Relaxed structures: Ta2CrFeRu2

A uniaxial stress strained Ta2CrFeRu2 along [100]. Positive strain is tensile. Indices refer to the conventional cell of the ordered crystal (C2/m). The atoms and the rest of the lattice relaxed, so that the only stress is the imposed one.

Ta2CrFeRu2 (C2/m), spin-polarized, relaxed in r2SCAN (VASP) (doubtful):
{"group": "C2/m", "cell": {"a": 8.426, "b": 5.18, "c": 4.85, "beta": 124.54}, "sites": [["Cr", "2a", 0, 0, 0], ["Fe", "2c", 0, 0, 0.5], ["Ru", "4e", 0.25, 0.25, 0], ["Ta", "4i", 0.1294, 0.5, 0.3799]]}

Ta2CrFeRu2 (C2/m), +1.5% uniaxial strain along [100], spin-polarized, relaxed in r2SCAN (VASP) (doubtful):
{"group": "C2/m", "cell": {"a": 8.518, "b": 5.159, "c": 4.843, "beta": 124.42}, "sites": [["Cr", "2a", 0, 0, 0], ["Fe", "2c", 0, 0, 0.5], ["Ru", "4f", 0.25, 0.25, 0.5], ["Ta", "4i", 0.1289, 0.5, 0.8777]]}

Ta2CrFeRu2 (C2/m), +1.5% uniaxial strain along [100], spin-polarized, relaxed in PBEsol (VASP):
{"group": "C2/m", "cell": {"a": 8.393, "b": 5.082, "c": 4.796, "beta": 124.21}, "sites": [["Cr", "2a", 0, 0, 0], ["Fe", "2c", 0, 0, 0.5], ["Ru", "4e", 0.25, 0.25, 0], ["Ta", "4i", 0.1291, 0.5, 0.3781]]}

Ta2CrFeRu2 (C2/m), +3% uniaxial strain along [100], spin-polarized, relaxed in r2SCAN (VASP) (doubtful):
{"group": "C2/m", "cell": {"a": 8.522, "b": 5.14, "c": 4.839, "beta": 123.48}, "sites": [["Cr", "2a", 0, 0, 0], ["Fe", "2c", 0, 0, 0.5], ["Ru", "4f", 0.25, 0.25, 0.5], ["Ta", "4i", 0.1282, 0.5, 0.8762]]}

Ta2CrFeRu2 (C2/m), +3% uniaxial strain along [100], spin-polarized, relaxed in PBEsol (VASP):
{"group": "C2/m", "cell": {"a": 8.48, "b": 5.06, "c": 4.793, "beta": 124.15}, "sites": [["Cr", "2a", 0, 0, 0], ["Fe", "2c", 0, 0, 0.5], ["Ru", "4f", 0.25, 0.25, 0.5], ["Ta", "4i", 0.1287, 0.5, 0.8802]]}

Ta2CrFeRu2 (C2/m), +4.5% uniaxial strain along [100], spin-polarized, relaxed in r2SCAN (VASP) (doubtful):
{"group": "C2/m", "cell": {"a": 8.524, "b": 5.124, "c": 4.836, "beta": 122.55}, "sites": [["Cr", "2a", 0, 0, 0], ["Fe", "2c", 0, 0, 0.5], ["Ru", "4f", 0.25, 0.25, 0.5], ["Ta", "4i", 0.1276, 0.5, 0.8746]]}

Ta2CrFeRu2 (C2/m), +4.5% uniaxial strain along [100], spin-polarized, relaxed in PBEsol (VASP):
{"group": "C2/m", "cell": {"a": 8.48, "b": 5.037, "c": 4.792, "beta": 123.23}, "sites": [["Cr", "2a", 0, 0, 0], ["Fe", "2c", 0, 0, 0.5], ["Ru", "4f", 0.25, 0.25, 0.5], ["Ta", "4i", 0.1282, 0.5, 0.8798]]}

Ta2CrFeRu2 (C2/m), +4.5% uniaxial strain along [100], other dimensions held, spin-polarized, relaxed in r2SCAN (VASP):
{"group": "C2/m", "cell": {"a": 8.555, "b": 5.18, "c": 4.92, "beta": 123.33}, "sites": [["Cr", "2a", 0, 0, 0], ["Fe", "2c", 0, 0, 0.5], ["Ru", "4f", 0.25, 0.25, 0.5], ["Ta", "4i", 0.1281, 0.5, 0.8792]]}

Ta2CrFeRu2 (C2/m), +4.5% uniaxial strain along [100], other dimensions held, spin-polarized, relaxed in PBEsol (VASP):
{"group": "C2/m", "cell": {"a": 8.533, "b": 5.106, "c": 4.865, "beta": 123.98}, "sites": [["Cr", "2a", 0, 0, 0], ["Fe", "2c", 0, 0, 0.5], ["Ru", "4f", 0.25, 0.25, 0.5], ["Ta", "4i", 0.1293, 0.5, 0.8808]]}
